Relaxed structures: Ga6AlP6Sb

In Ga6AlP6Sb, every Al atom was replaced by B or In. Each began in the structure of Ga6AlP6Sb, and the atoms and the lattice relaxed within its symmetry.

Ga6BP6Sb (R3m), relaxed in PBEsol (VASP):
{"group": "R3m", "cell": {"a": 3.818, "c": 66.189}, "sites": [["B", "3a", 0, 0, 0.8559], ["Ga", "3a", 0, 0, 0.1478], ["Ga", "3a", 0, 0, 0.2806], ["Ga", "3a", 0, 0, 0.4336], ["Ga", "3a", 0, 0, 0.5665], ["Ga", "3a", 0, 0, 0.7193], ["Ga", "3a", 0, 0, 0.9945], ["P", "3a", 0, 0, 0.1122], ["P", "3a", 0, 0, 0.2453], ["P", "3a", 0, 0, 0.3979], ["P", "3a", 0, 0, 0.531], ["P", "3a", 0, 0, 0.8264], ["P", "3a", 0, 0, 0.9595], ["Sb", "3a", 0, 0, 0.6795]]}

Ga6InP6Sb (R3m), relaxed in PBEsol (VASP):
{"group": "R3m", "cell": {"a": 3.955, "c": 68.103}, "sites": [["Ga", "3a", 0, 0, 0.0037], ["Ga", "3a", 0, 0, 0.2823], ["Ga", "3a", 0, 0, 0.4278], ["Ga", "3a", 0, 0, 0.5701], ["Ga", "3a", 0, 0, 0.7156], ["Ga", "3a", 0, 0, 0.858], ["In", "3a", 0, 0, 0.1432], ["P", "3a", 0, 0, 0.038], ["P", "3a", 0, 0, 0.1805], ["P", "3a", 0, 0, 0.4622], ["P", "3a", 0, 0, 0.6048], ["P", "3a", 0, 0, 0.7502], ["P", "3a", 0, 0, 0.8927], ["Sb", "3a", 0, 0, 0.321]]}
